Orthorhombic Nb2Mo3Co2Si from first principles

The starting structure is that of Ta2Mo3Si3 (Ibam), with the Si on one of its sites replaced by Co, and Ta replaced by Nb.

VASP relaxed the atoms and the lattice in PBE, with PBE PAW potentials (Si, Co, Nb_pv, Mo_pv), a 520 eV cutoff, Gaussian smearing of 0.1 eV and 6×6×6 k-points along the computed cell's own vectors. The spins are collinear and spin–orbit coupling is left out, so no moment has an orbital part. An atom's moment is the part within a sphere round it, so the atoms' moments needn't add up to the cell's.

Computing times, on virtual CPUs of a shared server
Method | k-points | Work | Runs | Total CPU time
PBE (VASP) | 6×6×6 | 1 cell of 16 atoms, relaxed | 5 | 5 h
A total includes any relaxation, mostly from another method's geometry, and further runs for band edges, spin states, other properties or references, whose cells and meshes can differ.

The PBE formation energy is against the pure elements, each relaxed by the same method, and has no fitted corrections. In a test on known compounds, such values lay typically 0.05 eV per atom from measured enthalpies, and over 0.18 in one case of ten. It doesn't show whether the crystal is stable against other compounds.

The crystal is orthorhombic (Ibam). Its 16-atom cell in fractional coordinates:
a, b, c = 7.333, 7.333, 7.333 Å; α, β, γ = 94.77°, 98.14°, 140.83°
Si 0.25 0.25 0
Si 0.75 0.75 0
Co 0.6562 0.1679 0.8241
Co 0.3438 0.8321 0.1759
Co 0.1562 0.3321 0.4883
Co 0.8438 0.6679 0.5117
Nb 0.5885 0.7201 0.3086
Nb 0.4115 0.2799 0.6914
Nb 0.0885 0.7799 0.8684
Nb 0.9115 0.2201 0.1316
Mo 0.2811 0.5711 0.8522
Mo 0.7189 0.4289 0.1478
Mo 0.2189 0.0711 0.29
Mo 0.7811 0.9289 0.71
Mo 0.25 0.75 0.5
Mo 0.75 0.25 0.5

Spin moments in μB, in the same order of atoms:
PBE: 0.00 0.00 0.00 0.00 0.00 0.00 0.00 0.00 0.00 0.00 0.00 0.00 0.00 0.00 0.00 0.00

Property | Method and value
Net spin moment of the 16-atom cell | PBE gives 0.00 μB
Formation energy | PBE gives −0.140 eV/atom
Volume | PBE gives 14.66 Å³ per atom

In PBE the state given has no atom with a moment of 0.1 μB or more, and no gap or one of under 0.1 eV. Its spins started with sizes of 2.5 μB on Co. The crystal was first relaxed from a start with parallel spins, and two other patterns of signs were then tried at that geometry. Both ended with much the same moments as the first. An order that wasn't tried may lie lower. The relaxation kept the symmetry of the atoms and their starting spins. Any distortions of under 0.02 Å were then averaged out.